Crystal record: Mg3Y2Cu (P63/mmc)

The starting structure is a calculated one from the Alexandria database (agm003209898).

Method
Our DFT code relaxed the cell in r2SCAN, with our DFT code's soft PAW datasets, plane waves to 500 eV, Gaussian smearing of 0.1 eV. That geometry also served for the hybrid HSE06 (our DFT code). A copy was also relaxed with PBEsol (our DFT code).

Computing times, on virtual CPUs of a shared AMD EPYC server
Method | k-points | One run
r2SCAN (our DFT code) | 6×6×3 | 48 s on 1 CPU
r2SCAN (VASP) | 6×6×3 | not given
PBEsol (our DFT code) | 6×6×3 | 24 s on 1 CPU
r2SCAN+SOC (our DFT code) | 6×6×3 | 76 s on 2 CPUs
HSE06 (our DFT code) | 6×6×3 | 2.1 min on 6 CPUs
One run is the wall time to compute the 12-atom cell from scratch, at fixed geometry with those k-points, plus any analysis of its bands, orbitals and charges, which differs between methods.

HSE06 tends to make a metal's bands too wide and its moments too large, so a GGA is often nearer to measurement. The density of states is a broadened average over interpolated bands, and can be 20% or more from the value at the Fermi level itself.

Structure
The crystal is hexagonal (P63/mmc). Its primitive cell in POSCAR format:
Mg3Y2Cu
1.0
5.8892 0 0
-2.9446 5.1002 0
0 0 9.2972
Mg Cu Y
6 2 4
Direct
0.8366 0.6732 0.25
0.1634 0.3268 0.75
0.1634 0.8366 0.75
0.8366 0.1634 0.25
0.3268 0.1634 0.25
0.6732 0.8366 0.75
0 0 0
0 0 0.5
0.3333 0.6667 0.0584
0.6667 0.3333 0.9416
0.6667 0.3333 0.5584
0.3333 0.6667 0.4416

Properties
Property | r2SCAN | HSE06 | PBEsol
Formation energy (eV/atom) | −0.076 | n/a | −0.054
Volume per atom (Å³) | 23.27 | n/a | 22.58
Bulk modulus (GPa) | n/a | n/a | 51
Density of states within 0.4 eV of E_F (states/eV per atom) | 0.94 | 0.79 | 1.05
Shear modulus (GPa) | n/a | n/a | 20

It has no band gap in r2SCAN, and the states at the Fermi level are mainly Y d. It has none in HSE06 either.

Stability
At 0 K, PBEsol finds no imaginary vibration at the zone centre, though the machine-learned potential SevenNet-0 finds it unstable, with imaginary vibration at the zone centre (down to 41i cm⁻¹).